Monoclinic IrCo3Si4 from first principles

IrCo3Si4 was derived from IrNi3Si4 (Pm; itself made from NiSi by substitution) by replacing Ni by Pd, then replacing Pd by Co.

Method
Structure relaxed by PBE in the program VASP. Relaxed separately: the machine-learned potential MACE-MPA-0.

Computing times, on virtual CPUs of a shared server
Method | k-points | One run
PBE (VASP) | 7×11×6 | 3.2 min on 4 CPUs
MACE-MPA-0 | n/a | under 1 s on 1 CPU
One run is the wall time to compute the 8-atom cell from scratch, at fixed geometry with those k-points, plus any analysis of its bands, orbitals and charges, which differs between methods.

The density of states is a broadened average over interpolated bands, and can be 20% or more from the value at the Fermi level itself. The spins were started parallel, and another order may lie lower.

Structure
The crystal is monoclinic, Pm (No. 6), with a = 5.391 Å, b = 2.992 Å, c = 6.121 Å, β = 90.5°. Its sites are Si 1b (0.808, 1/2, 0.431), 1a (0.198, 0, 0.545), 1b (0.317, 1/2, 0.073), 1a (0.673, 0, 0.947); Co 1a (0.507, 0, 0.299), 1b (0.497, 1/2, 0.697), 1a (0.003, 0, 0.204); Ir 1b (0.997, 1/2, 0.803).

Properties
Property | Method and value
Formation energy (eV/atom) | PBE gives −0.568, MACE-MPA-0 gives −0.562
Spin moment per atom (μB) | PBE gives 0.06
Volume per atom (Å³) | PBE gives 12.34, MACE-MPA-0 gives 12.41
Bulk modulus (GPa) | MACE-MPA-0 gives 175
Density of states at E_F (states/eV per atom) | PBE gives 0.41

It has no band gap in PBE, and the states at the Fermi level are mainly Co d.

Stability
At 0 K, MACE-MPA-0 finds no imaginary vibration in a supercell of 32 atoms.